Relaxed structures: Nb5Se4

In Nb5Se4, one Nb atom in 15 (7-fold site) was replaced by Fe, Ru or Pt. All runs used one cell of 27 atoms, in which the atoms and the lattice relaxed.

Fe substituting for Nb (7-fold site) in Nb5Se4 (I4/m), 1 in 15, spin-polarized, relaxed in r2SCAN:
27
Lattice="-4.9678 4.9165 5.2274 4.9677 4.9167 -5.2274 -4.9677 -4.9167 -5.2274" pbc="T T T"
Se -2.833 -0.537 -6.97
Nb 0.017 0.016 -6.97
Se -0.572 2.765 -6.97
Nb -1.928 1.245 -5.212
Nb 1.216 1.879 -5.154
Se -4.415 2.164 -5.197
Se 2.253 4.302 -5.218
Nb -3.752 -3.038 -3.558
Se -2.715 -0.615 -3.494
Se -0.598 2.786 -3.474
Nb -3.043 3.679 -3.482
Nb 3.039 6.162 -3.5
Nb -6.215 2.996 -3.374
Nb -8.032 -1.291 -1.742
Nb -1.929 1.222 -1.742
Nb 1.238 1.915 -1.742
Se -4.353 2.106 -1.742
Se -2.189 5.605 -1.742
Fe -1.195 7.998 -1.742
Nb -6.215 2.996 -0.111
Se -7.15 0.567 -0.017
Se -0.598 2.786 -0.011
Nb -3.043 3.679 -0.003
Nb -0.002 9.814 -0.01
Se -4.415 2.164 1.712
Nb -4.97 4.898 1.752
Se -2.182 5.483 1.759

Fe substituting for Nb (7-fold site) in Nb5Se4 (I4/m), 1 in 15, spin-polarized, relaxed in PBEsol:
27
Lattice="-4.914 4.8921 5.133 4.9012 4.8794 -5.133 -4.9012 -4.8794 -5.133" pbc="T T T"
Se -2.815 -0.527 -6.844
Se -0.563 2.755 -6.844
Nb -1.926 1.241 -5.117
Nb 1.228 1.891 -5.096
Se -4.393 2.157 -5.123
Se 2.204 4.289 -5.141
Nb -3.673 -2.989 -3.458
Se -2.697 -0.59 -3.414
Se -0.568 2.77 -3.421
Nb -2.994 3.651 -3.42
Nb 2.975 6.121 -3.437
Nb -6.151 2.983 -3.333
Nb -7.922 -1.263 -1.711
Nb -1.911 1.223 -1.711
Nb 1.228 1.906 -1.711
Se -4.322 2.092 -1.711
Nb -4.898 4.905 -1.711
Se -2.129 5.541 -1.711
Fe -1.247 7.913 -1.711
Nb -6.151 2.983 -0.089
Se -7.05 0.565 -0.011
Se -0.568 2.77 -0.001
Nb -2.994 3.651 -0.002
Nb -0.014 9.751 -0.009
Se -4.393 2.157 1.701
Nb -4.915 4.871 1.72
Se -2.148 5.444 1.722

Fe substituting for Nb (7-fold site) in Nb5Se4 (I4/m), 1 in 15, spin-polarized, relaxed in HSE06:
27
Lattice="-4.9287 4.9153 5.1775 4.9241 4.9108 -5.1775 -4.9241 -4.9108 -5.1775" pbc="T T T"
Se -2.806 -0.536 -6.903
Se -0.558 2.752 -6.903
Nb -1.923 1.247 -5.169
Se -4.373 2.187 -5.151
Se 2.217 4.325 -5.159
Nb 1.221 1.881 -5.11
Nb -3.703 -3.03 -3.519
Se -2.707 -0.586 -3.47
Nb -3.004 3.669 -3.465
Nb 3.001 6.158 -3.46
Se -0.586 2.775 -3.449
Nb -6.17 2.991 -3.351
Nb -7.929 -1.278 -1.726
Nb -1.929 1.24 -1.726
Nb 1.235 1.925 -1.726
Se -4.323 2.121 -1.726
Nb -4.905 4.926 -1.726
Se -2.177 5.545 -1.726
Fe -1.28 7.931 -1.726
Nb -6.17 2.991 -0.1
Se -7.081 0.571 -0.015
Se -0.586 2.775 -0.003
Nb -3.004 3.669 0.014
Nb -0.005 9.816 -0.008
Se -4.373 2.187 1.699
Nb -4.929 4.905 1.734
Se -2.157 5.482 1.74

Ru substituting for Nb (7-fold site) in Nb5Se4 (I4/m), 1 in 15, relaxed in r2SCAN:
27
Lattice="-4.9415 4.9415 5.2099 4.9446 4.9447 -5.2099 -4.9446 -4.9447 -5.2099" pbc="T T T"
Se -2.857 -0.536 -6.947
Nb -0.006 0.021 -6.947
Se -0.57 2.784 -6.947
Nb -1.952 1.248 -5.205
Nb 1.234 1.946 -5.171
Se -4.43 2.192 -5.18
Se 2.239 4.34 -5.203
Nb -4.925 4.935 -5.188
Nb -3.711 -2.999 -3.512
Se -2.705 -0.605 -3.481
Se -0.581 2.775 -3.476
Nb -3.009 3.696 -3.45
Nb 2.992 6.192 -3.479
Nb -6.18 3.01 -3.331
Nb -7.999 -1.263 -1.737
Nb -1.91 1.194 -1.737
Nb 1.244 1.921 -1.737
Se -4.323 2.095 -1.737
Se -2.199 5.589 -1.737
Ru -1.135 7.966 -1.737
Nb -6.18 3.01 -0.142
Se -7.109 0.564 -0.009
Se -0.581 2.775 0.002
Nb -3.009 3.696 -0.023
Se -4.43 2.192 1.707
Nb -4.925 4.935 1.715
Se -2.165 5.509 1.745

Ru substituting for Nb (7-fold site) in Nb5Se4 (I4/m), 1 in 15, relaxed in PBEsol:
27
Lattice="-4.8966 4.9175 5.1324 4.8815 4.9024 -5.1324 -4.8815 -4.9024 -5.1324" pbc="T T T"
Se -2.83 -0.529 -6.843
Nb -0.005 0.016 -6.843
Se -0.562 2.775 -6.843
Nb -1.95 1.243 -5.132
Nb 1.236 1.946 -5.125
Se -4.385 2.181 -5.103
Se 2.179 4.336 -5.127
Nb -4.886 4.907 -5.117
Nb -3.645 -2.957 -3.429
Se -2.702 -0.566 -3.427
Se -0.559 2.758 -3.432
Nb -2.968 3.678 -3.397
Nb 2.932 6.146 -3.422
Nb -6.126 3.003 -3.318
Nb -7.894 -1.242 -1.711
Nb -1.902 1.202 -1.711
Nb 1.229 1.913 -1.711
Se -4.303 2.093 -1.711
Se -2.151 5.525 -1.711
Ru -1.165 7.845 -1.711
Nb -6.126 3.003 -0.104
Se -7.027 0.57 -0.004
Se -0.559 2.758 0.011
Nb -2.968 3.678 -0.024
Se -4.385 2.181 1.682
Nb -4.886 4.907 1.695
Se -2.145 5.473 1.715

Ru substituting for Nb (7-fold site) in Nb5Se4 (I4/m), 1 in 15, relaxed in HSE06:
27
Lattice="-4.9042 4.9385 5.1524 4.8969 4.9311 -5.1524 -4.8969 -4.9311 -5.1524" pbc="T T T"
Se -2.839 -0.54 -6.87
Nb -0.01 0.025 -6.87
Se -0.575 2.774 -6.87
Se 2.209 4.333 -5.155
Nb -1.96 1.241 -5.148
Nb 1.228 1.954 -5.125
Se -4.404 2.202 -5.125
Nb -4.886 4.936 -5.13
Nb -3.669 -2.977 -3.463
Se -2.687 -0.598 -3.433
Se -0.577 2.764 -3.444
Nb -2.963 3.708 -3.415
Nb 2.937 6.172 -3.44
Nb -6.128 3.006 -3.294
Nb -7.906 -1.243 -1.717
Nb -1.912 1.193 -1.717
Nb 1.231 1.929 -1.717
Se -4.29 2.108 -1.717
Se -2.182 5.57 -1.717
Ru -1.126 7.886 -1.717
Nb -6.128 3.006 -0.141
Se -7.044 0.576 -0.012
Se -0.577 2.764 0.009
Nb -2.963 3.708 -0.02
Se -4.404 2.202 1.69
Nb -4.886 4.936 1.695
Se -2.147 5.507 1.729

Pt substituting for Nb (7-fold site) in Nb5Se4 (I4/m), 1 in 15, relaxed in r2SCAN:
27
Lattice="-5.0055 4.9225 5.258 4.9734 4.8905 -5.258 -4.9734 -4.8905 -5.258" pbc="T T T"
Se -2.793 -0.514 -7.011
Se -0.544 2.767 -7.011
Nb -4.984 4.881 -5.271
Nb -1.894 1.271 -5.227
Nb 1.217 1.882 -5.155
Se -4.393 2.198 -5.226
Se 2.171 4.343 -5.114
Nb -3.757 -3.008 -3.609
Se -2.802 -0.548 -3.649
Se -0.584 2.775 -3.468
Nb -3.036 3.642 -3.489
Nb 3.08 6.162 -3.536
Nb -6.22 3.011 -3.374
Nb -8.016 -1.292 -1.753
Nb -1.921 1.21 -1.753
Nb 1.261 1.88 -1.753
Se -4.362 2.073 -1.753
Nb -4.962 4.933 -1.753
Se -2.249 5.545 -1.753
Pt -1.707 8.069 -1.753
Nb -6.22 3.011 -0.132
Se -7.171 0.579 -0.003
Se -0.584 2.775 -0.038
Nb -3.036 3.642 -0.017
Se -4.393 2.198 1.721
Nb -4.984 4.881 1.766
Se -2.197 5.47 1.756

Pt substituting for Nb (7-fold site) in Nb5Se4 (I4/m), 1 in 15, relaxed in PBEsol:
27
Lattice="-4.9428 4.8965 5.1723 4.912 4.8655 -5.1723 -4.912 -4.8655 -5.1723" pbc="T T T"
Se -2.791 -0.513 -6.896
Se -0.535 2.765 -6.896
Nb -1.897 1.258 -5.161
Nb -4.929 4.862 -5.175
Nb 1.225 1.898 -5.102
Se -4.364 2.172 -5.133
Se 2.129 4.346 -5.069
Se -2.783 -0.519 -3.551
Nb -3.687 -2.968 -3.518
Nb 3.015 6.123 -3.46
Se -0.563 2.756 -3.426
Nb -2.988 3.625 -3.444
Nb -6.159 2.994 -3.337
Nb -7.933 -1.27 -1.724
Nb -1.919 1.195 -1.724
Nb 1.241 1.89 -1.724
Se -4.328 2.076 -1.724
Nb -4.9 4.911 -1.724
Se -2.194 5.478 -1.724
Pt -1.539 7.946 -1.724
Nb -6.159 2.994 -0.111
Se -7.076 0.573 -0.004
Se -0.563 2.756 -0.022
Nb -2.988 3.625 -0.005
Se -4.364 2.172 1.685
Nb -4.929 4.862 1.727
Se -2.164 5.439 1.728

Pt substituting for Nb (7-fold site) in Nb5Se4 (I4/m), 1 in 15, relaxed in HSE06:
27
Lattice="-4.9776 4.8948 5.2065 4.9506 4.8679 -5.2065 -4.9506 -4.8679 -5.2065" pbc="T T T"
Se -2.78 -0.512 -6.942
Se -0.539 2.748 -6.942
Nb -1.897 1.269 -5.177
Se -4.373 2.187 -5.173
Nb -4.956 4.862 -5.216
Nb 1.219 1.887 -5.103
Se 2.166 4.331 -5.073
Nb -3.732 -2.981 -3.574
Se -2.785 -0.537 -3.605
Nb -3.006 3.615 -3.466
Nb 3.054 6.137 -3.501
Se -0.576 2.761 -3.437
Nb -6.193 2.983 -3.345
Nb -7.971 -1.293 -1.735
Nb -1.925 1.205 -1.735
Nb 1.258 1.885 -1.735
Se -4.344 2.07 -1.735
Nb -4.937 4.902 -1.735
Se -2.249 5.501 -1.735
Pt -1.677 7.983 -1.735
Nb -6.193 2.983 -0.126
Se -7.135 0.572 -0.004
Se -0.576 2.761 -0.034
Nb -3.006 3.615 -0.005
Se -4.373 2.187 1.702
Nb -4.956 4.862 1.745
Se -2.184 5.44 1.74
